Relaxed structures: Pu2Pd2In

Films of Pu2Pd2In with (100) faces were cut to different thicknesses. Each has the bulk's composition, and bare surfaces. The in-plane lattice was held at the bulk's, and all atoms relaxed.

Pu2Pd2In (P4/mbm), spin-polarized, not the ground state, relaxed in PBEsol:
{"group": "P4/mbm", "cell": {"a": 7.43, "c": 3.91}, "sites": [["In", "2b", 0, 0, 0.5], ["Pd", "4h", 0.1308, 0.3692, 0.5], ["Pu", "4g", 0.1721, 0.6721, 0]]}

The (100) surface of Pu2Pd2In (P4/mbm), 3.7 Å film, spin-polarized, not the ground state, relaxed in PBEsol:
5
Lattice="7.4302 0 0 0 3.9095 0 0 0 15.5581" pbc="T T F"
Pu 4.744 0 6.452
Pd 2.539 1.955 7.093
In 0 1.955 7.779
Pd 4.891 1.955 8.465
Pu 2.686 0 9.106

The (100) surface of Pu2Pd2In (P4/mbm), 7.4 Å film, spin-polarized, not the ground state, relaxed in PBEsol:
10
Lattice="7.4302 0 0 0 3.9095 0 0 0 19.2732" pbc="T T F"
Pu 4.869 0 6.609
Pd 2.695 1.955 6.899
In 0.042 1.955 7.746
Pd 4.77 1.955 8.734
Pu 2.484 0 9.038
Pu 6.199 0 10.235
Pd 1.055 1.955 10.539
In 3.757 1.955 11.527
Pd 6.41 1.955 12.375
Pu 1.154 0 12.664

The (100) surface of Pu2Pd2In (P4/mbm), 11.1 Å film, spin-polarized, not the ground state, relaxed in PBEsol:
15
Lattice="7.4302 0 0 0 3.9095 0 0 0 22.9883" pbc="T T F"
Pu 4.785 0 6.594
Pd 2.621 1.955 6.912
In 7.404 1.955 7.752
Pd 4.712 1.955 8.719
Pu 2.423 0 9.064
Pu 6.147 0 10.231
Pd 0.976 1.955 10.514
In 3.715 1.955 11.494
Pd 6.454 1.955 12.474
Pu 1.283 0 12.757
Pu 5.008 0 13.924
Pd 2.718 1.955 14.27
In 0.026 1.955 15.236
Pd 4.809 1.955 16.076
Pu 2.645 0 16.394
